Computed properties of ZrGeS3Se (P3m1)

This crystal was modelled from Sn2S3Se (P3m1; itself made from SnS2 by substitution) by making a 1 + 1 superlattice of Sn and Ge (0001) planes, then replacing Sn by Zr.

Method
Structure relaxed by PBE+D3(BJ) in the program GPAW.

Computing times, on virtual CPUs of a shared server
Method | k-points | One run
PBE+D3(BJ) (GPAW) | 13×13×4 | 2.2 min on 2 CPUs
r2SCAN (GPAW) | 13×13×4 | 9.3 min on 2 CPUs
One run is the wall time to compute the 6-atom cell from scratch, at fixed geometry with those k-points, plus any analysis of its bands, orbitals and charges, which differs between methods.

The density of states is a broadened average over interpolated bands, and can be 20% or more from the value at the Fermi level itself. The formation energy's elemental references include the S8 molecule.

Structure
The crystal is trigonal (P3m1). Its primitive cell in POSCAR format:
ZrGeS3Se
1.0
1.7726 -3.0702 0
-3.5452 0 0
0 0 -11.6612
S Se Ge Zr
3 1 1 1
Direct
0.6667 0.3333 0.2583
0 0 0.0084
0 0 0.4914
0.3333 0.6667 0.7355
0.3333 0.6667 0.3744
0.6667 0.3333 0.8821

Properties
Property | PBE+D3(BJ)
Formation energy (eV/atom) | −0.913
Volume per atom (Å³) | 21.15
Density of states at E_F (states/eV per atom) | 0.11

It has no band gap in PBE+D3(BJ), and the states at the Fermi level are mainly S p and Se p.